Magnetic moments of MoMn3Cu2C (Fd-3m)

The starting structure is that of Mo4Ni2C (Fd-3m), with the Mo on one of its sites replaced by Mn, and Ni replaced by Cu.

VASP relaxed the atoms and the lattice in PBE, with PBE PAW potentials (C, Mn_pv, Cu, Mo_pv), a 520 eV cutoff, Gaussian smearing of 0.1 eV and 4×4×4 k-points along the computed cell's own vectors. The spins are collinear and spin–orbit coupling is left out, so no moment has an orbital part. An atom's moment is the part within a sphere round it, so the atoms' moments needn't add up to the cell's. In a test, such moments on V to Ni lay typically 0.2 to 0.4 μB from measured ordered moments. In a test, a search of spin orders like the one below ended with antiparallel spins for three in four known antiferromagnets, and with parallel ones for seven in eight ferromagnets.

Computing times, on virtual CPUs of a shared Intel Xeon server
Method | k-points | Work | Runs | Total CPU time
PBE (VASP) | 4×4×4 | 1 cell of 28 atoms, relaxed | 4 | 4.5 h
A total includes any relaxation, mostly from another method's geometry, and further runs for band edges, spin states, other properties or references, whose cells and meshes can differ.

The PBE formation energy is against the pure elements, each relaxed by the same method, and has no fitted corrections. In a test on known compounds, such values lay typically 0.05 eV per atom from measured enthalpies, and over 0.18 in one case of ten.

The crystal is cubic (Fd-3m). Its 28-atom cell in extended XYZ format, in Å:
28
Lattice="0 5.502 5.502 5.502 0 5.502 5.502 5.502 0" pbc="T T T"
C 1.376 1.376 1.376
C 4.127 4.127 1.376
C 1.376 4.127 4.127
C 4.127 1.376 4.127
Mn 8.918 5.502 5.502
Mn 2.751 2.751 4.837
Mn 5.502 5.502 2.086
Mn 5.502 2.086 5.502
Mn 5.502 8.918 5.502
Mn 2.751 0.665 2.751
Mn 4.837 2.751 2.751
Mn 0.665 2.751 2.751
Mn 2.751 4.837 2.751
Mn 5.502 5.502 8.918
Mn 2.751 2.751 0.665
Mn 2.086 5.502 5.502
Cu 6.507 6.507 4.497
Cu 9.258 9.258 9.258
Cu 4.497 6.507 6.507
Cu 7.248 9.258 7.248
Cu 9.258 7.248 7.248
Cu 7.248 7.248 9.258
Cu 4.497 4.497 4.497
Cu 6.507 4.497 6.507
Mo 6.878 6.878 6.878
Mo 6.878 4.127 4.127
Mo 4.127 4.127 6.878
Mo 4.127 6.878 4.127

Spin moments in μB, in the same order of atoms:
PBE: −0.20 −0.20 −0.20 −0.20 2.48 2.48 2.48 2.48 2.48 2.48 2.48 2.48 2.48 2.48 2.48 2.48 −0.02 −0.02 −0.02 −0.02 −0.02 −0.02 −0.02 −0.02 −0.68 −0.68 −0.68 −0.68

Net spin moment of the 28-atom cell: PBE gives 26.16 μB
Formation energy: PBE gives 0.338 eV/atom
Volume: PBE gives 11.90 Å³ per atom

In PBE the state given has antiparallel spins that don't cancel, and no gap or one of under 0.1 eV. Its spins started with sizes of 4 μB on Mn. The crystal was first relaxed from a start with parallel spins, and two other patterns of signs were then tried at that geometry. The first state is the one given. The nearest other had antiparallel spins that don't cancel, with a net moment of 23.01 μB for this cell, and lay 14 meV per atom of Mn above it. An order that wasn't tried may lie lower. The relaxation kept the symmetry of the atoms and their starting spins. Any distortions of under 0.02 Å were then averaged out.

As the formation energy is positive, the crystal is unstable against its elements in this method.